Relaxed structures: InAl5As6

One point defect at a time was put into InAl5As6: As vacancy (site 3 of 3); F interstitial. The perfect cell has 36 atoms. Its lattice was held, and the atoms relaxed.

InAl5As6 (P-3m1), relaxed in PBE (VASP):
{"group": "P-3m1", "cell": {"a": 3.816, "c": 18.591}, "sites": [["Al", "1b", 0, 0, 0.5], ["Al", "2c", 0, 0, 0.1768], ["Al", "2c", 0, 0, 0.3391], ["As", "2d", "1/3", "2/3", 0.1013], ["As", "2d", "1/3", "2/3", 0.4199], ["As", "2d", "1/3", "2/3", 0.7399], ["In", "1a", 0, 0, 0]]}

A neutral As vacancy (site 3 of 3) in InAl5As6 (P-3m1), 36-atom cell, relaxed in PBE (VASP):
{"group": "P31m", "cell": {"a": 6.61, "c": 18.591}, "sites": [["Al", "3c", 0, 0.3219, 0.8292], ["Al", "3c", 0, 0.3255, 0.3333], ["Al", "3c", 0, 0.3357, 0.1733], ["Al", "3c", 0, 0.3565, 0.6684], ["Al", "3c", 0, 0.3568, 0.4932], ["As", "1a", 0, 0, 0.2567], ["As", "1a", 0, 0, 0.9043], ["As", "2b", "1/3", "2/3", 0.2634], ["As", "2b", "1/3", "2/3", 0.5811], ["As", "2b", "1/3", "2/3", 0.8938], ["As", "3c", 0, 0.6673, 0.102], ["As", "3c", 0, 0.6834, 0.4244], ["As", "3c", 0, 0.6846, 0.7356], ["In", "3c", 0, 0.34, 0.0013]]}

A neutral F interstitial in InAl5As6 (P-3m1), 36-atom cell, relaxed in PBE (VASP):
37
Lattice="0 6.6099 0 -5.7243 -3.305 0 0 0 18.5909" pbc="T T T"
As -2.551 -1.279 1.923
As -0.022 2.701 1.859
As -0.135 5.585 1.858
F -3.179 1.989 2.6
Al -5.638 -2.521 3.518
Al -3.689 0.374 3.46
Al -1.978 3.201 3.465
As -5.65 1.046 4.936
As -3.698 4.359 4.989
As -1.802 1.042 5.071
Al -3.817 -0.118 6.431
Al -5.548 3.151 6.398
Al -1.721 3.175 6.467
As -1.802 5.397 7.833
As -5.603 -1.24 7.931
As -3.68 2.081 7.89
Al -3.694 -0.101 9.342
Al -5.614 3.178 9.321
Al -1.796 3.235 9.353
As -5.617 1.035 10.794
As -1.798 1.026 10.783
As -3.708 4.336 10.797
Al -3.7 -0.026 12.244
Al -5.631 3.254 12.231
Al -1.804 3.281 12.247
As -5.63 -1.115 13.655
As -3.703 2.203 13.685
As -1.818 5.51 13.719
Al -5.613 3.317 15.137
Al -3.797 0.073 15.155
Al -1.743 3.336 15.164
As -3.692 -2.123 16.479
As -1.828 1.166 16.533
As -5.637 1.174 16.615
In -5.584 -2.963 18.206
In -3.693 0.06 18.298
In -1.872 3.375 18.333
